Relaxed structures: HfMo2N3

Biaxial strain was applied to HfMo2N3 in the (0001) plane. Positive strain is tensile. The atoms and the rest of the lattice relaxed, so that the only stress is the imposed one.

HfMo2N3 (P-6m2), unstable to distortion according to a learned potential, relaxed in r2SCAN (VASP):
{"group": "P-6m2", "cell": {"a": 2.932, "c": 17.091}, "sites": [["Hf", "2g", 0, 0, 0.4137], ["Mo", "2g", 0, 0, 0.0816], ["Mo", "2g", 0, 0, 0.2452], ["N", "1c", "1/3", "2/3", 0], ["N", "1f", "2/3", "1/3", 0.5], ["N", "2h", "1/3", "2/3", 0.3286], ["N", "2i", "2/3", "1/3", 0.163]]}

HfMo2N3 (P-6m2), -2.4% biaxial strain in the (0001) plane, relaxed in r2SCAN (VASP):
{"group": "P-6m2", "cell": {"a": 2.863, "c": 17.325}, "sites": [["Hf", "2g", 0, 0, 0.4141], ["Mo", "2g", 0, 0, 0.0817], ["Mo", "2g", 0, 0, 0.2456], ["N", "1c", "1/3", "2/3", 0], ["N", "1f", "2/3", "1/3", 0.5], ["N", "2h", "1/3", "2/3", 0.3273], ["N", "2i", "2/3", "1/3", 0.1629]]}

HfMo2N3 (P-6m2), -2.4% biaxial strain in the (0001) plane, relaxed in PBEsol (VASP):
{"group": "P-6m2", "cell": {"a": 2.835, "c": 17.287}, "sites": [["Hf", "2g", 0, 0, 0.414], ["Mo", "2g", 0, 0, 0.0816], ["Mo", "2g", 0, 0, 0.2451], ["N", "1c", "1/3", "2/3", 0], ["N", "1f", "2/3", "1/3", 0.5], ["N", "2h", "1/3", "2/3", 0.3254], ["N", "2i", "2/3", "1/3", 0.1624]]}

HfMo2N3 (P-6m2), -1.2% biaxial strain in the (0001) plane, relaxed in r2SCAN (VASP):
{"group": "P-6m2", "cell": {"a": 2.898, "c": 17.207}, "sites": [["Hf", "2g", 0, 0, 0.4139], ["Mo", "2g", 0, 0, 0.0817], ["Mo", "2g", 0, 0, 0.2454], ["N", "1c", "1/3", "2/3", 0], ["N", "1f", "2/3", "1/3", 0.5], ["N", "2h", "1/3", "2/3", 0.3279], ["N", "2i", "2/3", "1/3", 0.1629]]}

HfMo2N3 (P-6m2), -1.2% biaxial strain in the (0001) plane, relaxed in PBEsol (VASP):
{"group": "P-6m2", "cell": {"a": 2.87, "c": 17.172}, "sites": [["Hf", "2g", 0, 0, 0.4139], ["Mo", "2g", 0, 0, 0.0815], ["Mo", "2g", 0, 0, 0.2449], ["N", "1c", "1/3", "2/3", 0], ["N", "1f", "2/3", "1/3", 0.5], ["N", "2h", "1/3", "2/3", 0.3258], ["N", "2i", "2/3", "1/3", 0.1624]]}

HfMo2N3 (P-6m2), +1.2% biaxial strain in the (0001) plane, relaxed in r2SCAN (VASP):
{"group": "P-6m2", "cell": {"a": 2.968, "c": 16.962}, "sites": [["Hf", "2g", 0, 0, 0.4135], ["Mo", "2g", 0, 0, 0.0815], ["Mo", "2g", 0, 0, 0.2448], ["N", "1c", "1/3", "2/3", 0], ["N", "1f", "2/3", "1/3", 0.5], ["N", "2h", "1/3", "2/3", 0.3295], ["N", "2i", "2/3", "1/3", 0.1632]]}

HfMo2N3 (P-6m2), +1.2% biaxial strain in the (0001) plane, relaxed in PBEsol (VASP):
{"group": "P-6m2", "cell": {"a": 2.94, "c": 16.94}, "sites": [["Hf", "2g", 0, 0, 0.4135], ["Mo", "2g", 0, 0, 0.0814], ["Mo", "2g", 0, 0, 0.2445], ["N", "1c", "1/3", "2/3", 0], ["N", "1f", "2/3", "1/3", 0.5], ["N", "2h", "1/3", "2/3", 0.3267], ["N", "2i", "2/3", "1/3", 0.1626]]}

HfMo2N3 (P-6m2), +2.4% biaxial strain in the (0001) plane, relaxed in r2SCAN (VASP):
{"group": "P-6m2", "cell": {"a": 3.003, "c": 16.836}, "sites": [["Hf", "2g", 0, 0, 0.4132], ["Mo", "2g", 0, 0, 0.0815], ["Mo", "2g", 0, 0, 0.2445], ["N", "1c", "1/3", "2/3", 0], ["N", "1f", "2/3", "1/3", 0.5], ["N", "2h", "1/3", "2/3", 0.3307], ["N", "2i", "2/3", "1/3", 0.1636]]}

HfMo2N3 (P-6m2), +2.4% biaxial strain in the (0001) plane, relaxed in PBEsol (VASP):
{"group": "P-6m2", "cell": {"a": 2.975, "c": 16.824}, "sites": [["Hf", "2g", 0, 0, 0.4133], ["Mo", "2g", 0, 0, 0.0814], ["Mo", "2g", 0, 0, 0.2443], ["N", "1c", "1/3", "2/3", 0], ["N", "1f", "2/3", "1/3", 0.5], ["N", "2h", "1/3", "2/3", 0.3274], ["N", "2i", "2/3", "1/3", 0.1629]]}

HfMo2N3 (P-6m2), +2.4% biaxial strain in the (0001) plane, other dimensions held, relaxed in r2SCAN (VASP):
{"group": "P-6m2", "cell": {"a": 3.003, "c": 17.087}, "sites": [["Hf", "2g", 0, 0, 0.4133], ["Mo", "2g", 0, 0, 0.0815], ["Mo", "2g", 0, 0, 0.2445], ["N", "1c", "1/3", "2/3", 0], ["N", "1f", "2/3", "1/3", 0.5], ["N", "2h", "1/3", "2/3", 0.3304], ["N", "2i", "2/3", "1/3", 0.1634]]}

HfMo2N3 (P-6m2), +2.4% biaxial strain in the (0001) plane, other dimensions held, relaxed in PBEsol (VASP):
{"group": "P-6m2", "cell": {"a": 2.975, "c": 17.056}, "sites": [["Hf", "2g", 0, 0, 0.4133], ["Mo", "2g", 0, 0, 0.0814], ["Mo", "2g", 0, 0, 0.2443], ["N", "1c", "1/3", "2/3", 0], ["N", "1f", "2/3", "1/3", 0.5], ["N", "2h", "1/3", "2/3", 0.327], ["N", "2i", "2/3", "1/3", 0.1626]]}
